HgMg3S3Se (R3m)

HgMg3S3Se was derived from HgZn3S3Se (R3m; itself made from ZnS by substitution) by replacing Zn by Mg.

The geometry is from HSE06 (420 eV cutoff) under symmetry constraints. Values from r2SCAN, the machine-learned potential PET-OMAD-S and r2SCAN+D3(BJ) follow a separate relaxation.

Computing times, on virtual CPUs of a shared AMD EPYC server
Method | k-points | One run
HSE06 | 4×4×4 | 57 s on 2 CPUs
r2SCAN | 8×8×8 | 1.9 min on 1 CPU
r2SCAN+D3(BJ) | 8×8×8 | 53 s on 1 CPU
B3LYP | 4×4×4 | 89 s on 2 CPUs
PET-OMAD-S | n/a | under 1 s on 1 CPU
One run is the wall time to compute the 8-atom cell from scratch, at fixed geometry with those k-points, plus any analysis of its bands, orbitals and charges, which differs between methods. Semilocal runs correct the energies, forces and stresses of HSE06 and B3LYP for a coarse k-mesh, and a single run's time leaves them out.

Spin-orbit coupling is left out of the properties listed below, though the crystal holds Hg. The formation energy's elemental references include the S8 molecule. The HSE06 k-mesh is coarse, which can put its gap about 0.05 eV off.

The crystal is trigonal (R3m). Its primitive cell in extended XYZ format, in Å:
8
Lattice="2.054 3.5576 0 -2.054 3.5576 0 0 -2.3718 13.3393" pbc="T T T"
S 0 0 7.402
S 0 2.372 4.192
S 0 4.744 0.993
Mg 0 0 9.854
Mg 0 2.372 6.643
Mg 0 4.744 3.441
Se 0 4.744 10.757
Hg 0 0 0.071

Hg has 3 S at 2.54 and 1 Se at 2.65 Å.

At 0 K, HSE06 finds no imaginary vibration at the zone centre.

Band gap (eV): HSE06 gives 2.09, r2SCAN gives 1.54, r2SCAN+D3(BJ) gives 1.58
Formation energy (eV/atom): HSE06 gives −1.203, r2SCAN gives −1.256, PET-OMAD-S gives −1.063, r2SCAN+D3(BJ) gives −1.288
Volume per atom (Å³): HSE06 gives 24.37, r2SCAN gives 24.36, PET-OMAD-S gives 24.07, r2SCAN+D3(BJ) gives 23.98
Bulk modulus (GPa): PET-OMAD-S gives 54
Harmonic-mean electron mass (m_e): r2SCAN gives 0.213, r2SCAN+D3(BJ) gives 0.215
Harmonic-mean hole mass (m_e): r2SCAN gives 0.47, r2SCAN+D3(BJ) gives 0.48
Shear modulus (GPa): PET-OMAD-S gives 15
Debye temperature from elasticity (K): PET-OMAD-S gives 229

In HSE06 the gap is direct.